Relaxed structures: LaIrGe2Si

One point defect at a time was put into LaIrGe2Si: Ge-on-Si antisite; Si-on-Ge antisite; Ir-on-La antisite. The perfect cell has 25 atoms. Its lattice was held, and the atoms relaxed.

LaIrGe2Si (I4mm), relaxed in r2SCAN+D3(BJ):
{"group": "I4mm", "cell": {"a": 4.39, "c": 9.888}, "sites": [["Ge", "4b", 0, 0.5, 0.2653], ["Ir", "2a", 0, 0, 0.6519], ["La", "2a", 0, 0, 0.0015], ["Si", "2a", 0, 0, 0.4184]]}

A neutral Ge-on-Si antisite in LaIrGe2Si (I4mm), 25-atom cell, relaxed in r2SCAN:
{"group": "I4", "cell": {"a": 9.869, "c": 9.938}, "sites": [["Ge", "2a", 0, 0, 0.017], ["Ge", "4b", 0, 0.5, 0.3649], ["Ge", "8c", 0.0993, 0.2004, 0.3664], ["Ge", "8c", 0.1023, 0.205, 0.8627], ["Ir", "2a", 0, 0, 0.2582], ["Ir", "8c", 0.1005, 0.6994, 0.7524], ["La", "2a", 0, 0, 0.6024], ["La", "8c", 0.0996, 0.6998, 0.1003], ["Si", "8c", 0.1003, 0.7001, 0.5195]]}

A neutral Ge-on-Si antisite in LaIrGe2Si (I4mm), 25-atom cell, relaxed in PBEsol:
{"group": "I4", "cell": {"a": 9.783, "c": 9.895}, "sites": [["Ge", "2a", 0, 0, 0.0162], ["Ge", "4b", 0, 0.5, 0.3656], ["Ge", "8c", 0.0993, 0.2005, 0.3669], ["Ge", "8c", 0.1022, 0.2046, 0.8632], ["Ir", "2a", 0, 0, 0.2573], ["Ir", "8c", 0.1005, 0.6994, 0.7518], ["La", "2a", 0, 0, 0.6023], ["La", "8c", 0.0997, 0.6996, 0.1005], ["Si", "8c", 0.1003, 0.7001, 0.519]]}

A neutral Ge-on-Si antisite in LaIrGe2Si (I4mm), 25-atom cell, relaxed in r2SCAN+D3(BJ):
{"group": "I4", "cell": {"a": 9.816, "c": 9.888}, "sites": [["Ge", "2a", 0, 0, 0.016], ["Ge", "4b", 0, 0.5, 0.3653], ["Ge", "8c", 0.0994, 0.2004, 0.3668], ["Ge", "8c", 0.1024, 0.205, 0.863], ["Ir", "2a", 0, 0, 0.2576], ["Ir", "8c", 0.1005, 0.6994, 0.7519], ["La", "2a", 0, 0, 0.6032], ["La", "8c", 0.0995, 0.6998, 0.101], ["Si", "8c", 0.1003, 0.7002, 0.5186]]}

A neutral Si-on-Ge antisite in LaIrGe2Si (I4mm), 25-atom cell, relaxed in r2SCAN:
25
Lattice="2.2067 -6.62 -4.9689 -2.2067 6.62 -4.9689 6.62 2.2067 4.9689" pbc="T T T"
Ge 2.205 -0.019 -7.606
Ge 0.003 2.21 -7.599
Ir 0 0 -6.482
La 2.2 -2.214 -4.975
La 2.205 2.211 -4.977
Si 0 0 -4.163
Si 4.41 -0.005 -4.176
Si 0.042 4.416 -4.159
Ge 4.413 -2.207 -2.637
Ge 2.207 0.02 -2.628
Ge 6.617 -0.004 -2.631
Ge -0.002 2.227 -2.635
Ge 4.416 2.226 -2.637
Si 2.207 4.413 -2.608
Ir 2.209 -2.197 -1.513
Ir 6.618 -2.216 -1.513
Ir 2.208 2.268 -1.536
Ir 2.206 6.558 -1.536
La 0 0 -0.007
La 4.415 -0.004 -0.008
La 4.42 4.421 -0.006
Si 6.578 -2.21 0.81
Si 2.21 2.212 0.793
Ge 6.622 -0.02 2.334
Ge 4.413 2.187 2.341

A neutral Si-on-Ge antisite in LaIrGe2Si (I4mm), 25-atom cell, relaxed in PBEsol:
25
Lattice="2.1875 -6.5626 -4.9474 -2.1875 6.5626 -4.9474 6.5626 2.1875 4.9474" pbc="T T T"
Ge 2.185 -0.014 -7.579
Ge 0 2.192 -7.573
Ir 0 0 -6.448
La 2.182 -2.194 -4.956
La 2.186 2.193 -4.955
Si 4.372 -0.004 -4.152
Si 0 0 -4.139
Si 0.042 4.377 -4.134
Ge 4.375 -2.188 -2.631
Ge 2.189 0.02 -2.62
Ge 6.562 -0.004 -2.626
Ge -0.003 2.204 -2.629
Ge 4.378 2.202 -2.631
Si 2.188 4.375 -2.604
Ir 2.189 -2.178 -1.501
Ir 6.561 -2.197 -1.501
Ir 2.189 2.246 -1.524
Ir 2.187 6.504 -1.524
La 0 0 -0.008
La 4.377 -0.005 -0.008
La 4.38 4.381 -0.009
Si 6.521 -2.19 0.814
Si 2.19 2.191 0.796
Ge 6.565 -0.016 2.319
Ge 4.373 2.168 2.327

A neutral Si-on-Ge antisite in LaIrGe2Si (I4mm), 25-atom cell, relaxed in r2SCAN+D3(BJ):
25
Lattice="2.195 -6.5849 -4.9438 -2.195 6.5849 -4.9438 6.5849 2.195 4.9438" pbc="T T T"
Ge 2.193 -0.018 -7.572
Ge 0.001 2.199 -7.565
Ir 0 0 -6.444
La 2.188 -2.202 -4.956
La 2.193 2.198 -4.959
Si 0 0 -4.133
Si 4.387 -0.004 -4.145
Si 0.042 4.393 -4.128
Ge 4.39 -2.195 -2.627
Ge 2.196 0.02 -2.618
Ge 6.584 -0.004 -2.621
Ge -0.002 2.214 -2.625
Ge 4.392 2.213 -2.628
Si 2.195 4.39 -2.599
Ir 2.197 -2.185 -1.501
Ir 6.583 -2.205 -1.501
Ir 2.196 2.255 -1.523
Ir 2.194 6.525 -1.523
La 0 0 -0.014
La 4.392 -0.003 -0.015
La 4.397 4.397 -0.012
Si 6.543 -2.198 0.815
Si 2.198 2.199 0.798
Ge 6.587 -0.019 2.319
Ge 4.388 2.175 2.326

A neutral Ir-on-La antisite in LaIrGe2Si (I4mm), 25-atom cell, relaxed in r2SCAN:
{"group": "I4", "cell": {"a": 9.869, "c": 9.938}, "sites": [["Ge", "4b", 0, 0.5, 0.2575], ["Ge", "8c", 0.0968, 0.1985, 0.7594], ["Ge", "8c", 0.107, 0.2121, 0.2587], ["Ir", "2a", 0, 0, 0.1638], ["Ir", "2a", 0, 0, 0.636], ["Ir", "8c", 0.0987, 0.7024, 0.1464], ["La", "8c", 0.0982, 0.6971, 0.4944], ["Si", "2a", 0, 0, 0.4051], ["Si", "8c", 0.0957, 0.715, 0.9142]]}

A neutral Ir-on-La antisite in LaIrGe2Si (I4mm), 25-atom cell, relaxed in PBEsol:
{"group": "I4", "cell": {"a": 9.783, "c": 9.895}, "sites": [["Ge", "4b", 0, 0.5, 0.2585], ["Ge", "8c", 0.0971, 0.1989, 0.7586], ["Ge", "8c", 0.1071, 0.2121, 0.2609], ["Ir", "2a", 0, 0, 0.1593], ["Ir", "2a", 0, 0, 0.6352], ["Ir", "8c", 0.0982, 0.703, 0.1461], ["La", "8c", 0.0987, 0.6971, 0.4949], ["Si", "2a", 0, 0, 0.4032], ["Si", "8c", 0.0951, 0.7145, 0.9139]]}

A neutral Ir-on-La antisite in LaIrGe2Si (I4mm), 25-atom cell, relaxed in r2SCAN+D3(BJ):
{"group": "I4", "cell": {"a": 9.816, "c": 9.888}, "sites": [["Ge", "4b", 0, 0.5, 0.2582], ["Ge", "8c", 0.097, 0.1984, 0.7597], ["Ge", "8c", 0.1068, 0.2119, 0.2596], ["Ir", "2a", 0, 0, 0.1605], ["Ir", "2a", 0, 0, 0.6357], ["Ir", "8c", 0.0987, 0.7026, 0.146], ["La", "8c", 0.0981, 0.6973, 0.4952], ["Si", "2a", 0, 0, 0.4037], ["Si", "8c", 0.0953, 0.7153, 0.9136]]}
